Relaxed structures: In3AlGaAs5

In In3AlGaAs5, every As atom was replaced by N, P or Sb. Each began in the structure of In3AlGaAs5, and the atoms and the lattice relaxed within its symmetry.

In3AlGaN5 (Cm), relaxed in PBEsol:
{"group": "Cm", "cell": {"a": 17.488, "b": 3.35, "c": 4.785, "beta": 105.83}, "sites": [["Al", "2a", 0.0973, 0, 0.8474], ["Ga", "2a", 0.4036, 0.5, 0.6545], ["In", "2a", 0.0012, 0.5, 0.2506], ["In", "2a", 0.1976, 0.5, 0.4495], ["In", "2a", 0.3005, 0, 0.0532], ["N", "2a", 0.0025, 0, 0.9707], ["N", "2a", 0.0993, 0.5, 0.6428], ["N", "2a", 0.1893, 0, 0.1653], ["N", "2a", 0.308, 0.5, 0.7858], ["N", "2a", 0.4008, 0, 0.4304]]}

In3AlGaP5 (Cm), relaxed in PBEsol:
{"group": "Cm", "cell": {"a": 20.94, "b": 4.03, "c": 5.713, "beta": 105.8}, "sites": [["Al", "2a", 0.0975, 0, 0.8466], ["Ga", "2a", 0.4024, 0.5, 0.6533], ["In", "2a", 0.1993, 0.5, 0.4491], ["In", "2a", 0.301, 0, 0.0515], ["In", "2a", 0.4999, 0, 0.2507], ["P", "2a", 0.0998, 0.5, 0.6232], ["P", "2a", 0.1938, 0, 0.1783], ["P", "2a", 0.3061, 0.5, 0.7913], ["P", "2a", 0.4003, 0, 0.4242], ["P", "2a", 0.4999, 0.5, 0.9818]]}

In3AlGaSb5 (Cm), relaxed in PBEsol:
{"group": "Cm", "cell": {"a": 23.362, "b": 4.5, "c": 6.365, "beta": 105.79}, "sites": [["Al", "2a", 0.4024, 0.5, 0.1538], ["Ga", "2a", 0.0978, 0, 0.3477], ["In", "2a", 0.0003, 0.5, 0.7492], ["In", "2a", 0.1994, 0.5, 0.9488], ["In", "2a", 0.3, 0, 0.5502], ["Sb", "2a", 0.0004, 0, 0.014], ["Sb", "2a", 0.1, 0.5, 0.5799], ["Sb", "2a", 0.1945, 0, 0.2063], ["Sb", "2a", 0.3051, 0.5, 0.8175], ["Sb", "2a", 0.4, 0, 0.3826]]}

In3AlGaP5 (Cm), held on the lattice of In3AlGaAs5, relaxed in PBEsol:
{"group": "Cm", "cell": {"a": 21.708, "b": 4.181, "c": 5.919, "beta": 105.8}, "sites": [["Al", "2a", 0.0978, 0, 0.8484], ["Ga", "2a", 0.4022, 0.5, 0.6545], ["In", "2a", 0.1989, 0.5, 0.4472], ["In", "2a", 0.3012, 0, 0.0501], ["In", "2a", 0.4999, 0, 0.2509], ["P", "2a", 0.0001, 0, 0.9827], ["P", "2a", 0.0997, 0.5, 0.623], ["P", "2a", 0.1942, 0, 0.1792], ["P", "2a", 0.3056, 0.5, 0.7912], ["P", "2a", 0.4003, 0, 0.4228]]}
